Computed properties of BaFe2PBi (I4mm)

This crystal was modelled from BaFe2PAs (I4mm; itself made from BaFe2As2 by substitution) by replacing As by Bi.

How was it computed?
VASP relaxed the cell in PBEsol, with PBE PAW potentials (P, Fe, Ba_sv, Bi_d), a 450 eV cutoff, Gaussian smearing of 0.1 eV. That geometry also served for PBE (Quantum ESPRESSO). A copy was also relaxed with the machine-learned potential MACE-MPA-0.

Computing times, on virtual CPUs of a shared server
Method | k-points | One run
PBEsol (VASP) | 10×10×10 | not given
PBE (Quantum ESPRESSO) | 10×10×10 | 7.5 min on 12 CPUs
MACE-MPA-0 | n/a | under 1 s on 1 CPU
One run is the wall time to compute the 5-atom cell from scratch, at fixed geometry with those k-points, plus any analysis of its bands, orbitals and charges, which differs between methods.

The density of states is a broadened average over interpolated bands, and can be 20% or more from the value at the Fermi level itself. The formation energy's elemental references include orthorhombic P. The spins were started parallel, and another order may lie lower.

What does the calculation predict?
Property | PBEsol | MACE-MPA-0 | PBE
Formation energy (eV/atom) | −0.417 | −0.363 | n/a
Spin moment per atom (μB) | 0.06 | n/a | 0.13
Volume per atom (Å³) | 20.69 | 21.33 | n/a
Bulk modulus (GPa) | n/a | 63 | n/a
Density of states at E_F (states/eV per atom) | 0.80 | n/a | 0.79

It has no band gap in PBEsol, and the states at the Fermi level are mainly Fe d. Local-orbital PBE in the program CP2K has no result, as it didn't converge within the allowed steps.

What is known of its stability?
At 0 K, MACE-MPA-0 finds no imaginary vibration in a supercell of 20 atoms.

Where are the atoms?
The crystal is tetragonal (I4mm). Its primitive cell in extended XYZ format, in Å:
5
Lattice="0 -3.8836 0 -3.8836 0 0 1.9418 -1.9418 -6.8604" pbc="T T T"
P -1.942 -1.942 -2.191
Fe -1.942 -3.884 -3.164
Fe 0 -1.942 -3.164
Bi 0 -3.884 -4.845
Ba 0 -3.884 -0.356